Ta2NbMo3 (I4/mmm)

This crystal was modelled from Ta2NbMo3 (P4/mmm) by rearranging the Nb and Ta atoms into a pattern of space group I4/mmm.

r2SCAN: meta-GGA DFT (VASP), gave the structure
PBEsol: plane-wave DFT (VASP), relaxed for itself
PET-OMat-S: machine-learned potential, relaxed for itself

Computing times, on virtual CPUs of a shared AMD EPYC server
Method | k-points | One run
r2SCAN (VASP) | 7×7×7 | not given
r2SCAN (GPAW) | 7×7×7 | 24 min on 8 CPUs
PBEsol (VASP) | 7×7×7 | not given
PET-OMat-S | n/a | under 1 s on 1 CPU
One run is the wall time to compute the 12-atom cell from scratch, at fixed geometry with those k-points, plus any analysis of its bands, orbitals and charges, which differs between methods.

The density of states is a broadened average over interpolated bands, and can be 20% or more from the value at the Fermi level itself. The k-mesh alone can make changes of about 3% in the density of states, so its trend here is hardly resolved.

The crystal is tetragonal (I4/mmm). Its primitive cell in fractional coordinates:
a, b, c = 4.549, 4.549, 10.195 Å; α, β, γ = 102.89°, 102.89°, 90°
Nb 0.0002 0.0002 0.0004
Nb 0.6665 0.6665 0.3329
Ta 0.4997 0.4997 0.9994
Ta 0.167 0.167 0.3339
Ta 0.3333 0.3333 0.6667
Ta 0.8333 0.8333 0.6667
Mo 0.2499 0.7499 0.4998
Mo 0.7499 0.2499 0.4998
Mo 0.0833 0.5833 0.1667
Mo 0.5833 0.0833 0.1667
Mo 0.4168 0.9168 0.8335
Mo 0.9168 0.4168 0.8335

Method | Formation energy (eV/atom) | Volume per atom (Å³) | Bulk modulus (GPa) | Density of states within 0.4 eV of E_F (states/eV per atom)
r2SCAN | −0.177 | 16.68 | n/a | 0.74
PBEsol | −0.173 | 16.32 | n/a | 0.73
PET-OMat-S | −0.151 | 16.88 | 219 | n/a

It has no band gap in r2SCAN.

At 0 K, PET-OMat-S finds no imaginary vibration in a supercell of 48 atoms.